Tetragonal Pt3Ni3Sb2 from first principles

The starting structure is that of Ni3Fe (Pm-3m), with half of the Ni replaced by Pt and Fe replaced by Sb in one ordered arrangement.

VASP relaxed the cell in PBEsol, with PBE PAW potentials (Ni, Sb, Pt), a 450 eV cutoff, Gaussian smearing of 0.1 eV. A copy was also relaxed with the machine-learned potential PET-OMat-S.

Computing times, on virtual CPUs of a shared server
Method | k-points | One run
PBEsol (VASP) | 9×9×5 | 2 min on 1 CPU
r2SCAN+rVV10 (VASP) | 9×9×5 | 9.6 min on 2 CPUs
PET-OMat-S | n/a | under 1 s on 1 CPU
One run is the wall time to compute the 8-atom cell from scratch, at fixed geometry with those k-points, plus any analysis of its bands, orbitals and charges, which differs between methods.

The density of states is a broadened average over interpolated bands, and can be 20% or more from the value at the Fermi level itself. The properties listed below are for a state with no moment on Ni.

The crystal is tetragonal (P-4m2). Its primitive cell in extended XYZ format, in Å:
8
Lattice="3.8509 0 0 0 3.8509 0 0 0 7.851" pbc="T T T"
Ni 1.925 0 2.012
Ni 1.925 1.925 3.926
Ni 0 1.925 5.839
Sb 0 0 0
Sb 0 0 3.926
Pt 1.925 1.925 0
Pt 0 1.925 2.068
Pt 1.925 0 5.783

Formation energy (eV/atom): PBEsol gives −0.174, PET-OMat-S gives −0.150
Volume per atom (Å³): PBEsol gives 14.55, PET-OMat-S gives 15.13
Bulk modulus (GPa): PET-OMat-S gives 171
Density of states at E_F (states/eV per atom): PBEsol gives 0.90

It has no band gap in PBEsol, and the states at the Fermi level are mainly Ni d and Pt d.

At 0 K, PET-OMat-S finds no imaginary vibration in a supercell of 32 atoms.